Relaxed structures: Ni2Si

In Ni2Si, every Ni atom was replaced by Co, Ge, Ru or Pt. Each began in the structure of Ni2Si, and the atoms and the lattice relaxed within its symmetry.

Ge2Si (P63/mmc), unstable to distortion according to a learned potential, relaxed in r2SCAN (VASP):
{"group": "P6_3/mmc", "cell": {"a": 4.71, "c": 5.438}, "sites": [["Ge", "2a", 0, 0, 0], ["Ge", "2c", "1/3", "2/3", 0.25], ["Si", "2d", "1/3", "2/3", 0.75]]}

Ge2Si (P63/mmc), unstable to distortion according to a learned potential, relaxed in PBEsol (VASP):
{"group": "P6_3/mmc", "cell": {"a": 4.667, "c": 5.438}, "sites": [["Ge", "2a", 0, 0, 0], ["Ge", "2c", "1/3", "2/3", 0.25], ["Si", "2d", "1/3", "2/3", 0.75]]}

Ge2Si (P63/mmc), held on the lattice of Ni2Si, relaxed in r2SCAN (VASP):
{"group": "P6_3/mmc", "cell": {"a": 3.872, "c": 4.927}, "sites": [["Ge", "2a", 0, 0, 0], ["Ge", "2c", "1/3", "2/3", 0.25], ["Si", "2d", "1/3", "2/3", 0.75]]}

Ge2Si (P63/mmc), held on the lattice of Ni2Si, relaxed in PBEsol (VASP):
{"group": "P6_3/mmc", "cell": {"a": 3.871, "c": 4.914}, "sites": [["Ge", "2a", 0, 0, 0], ["Ge", "2c", "1/3", "2/3", 0.25], ["Si", "2d", "1/3", "2/3", 0.75]]}
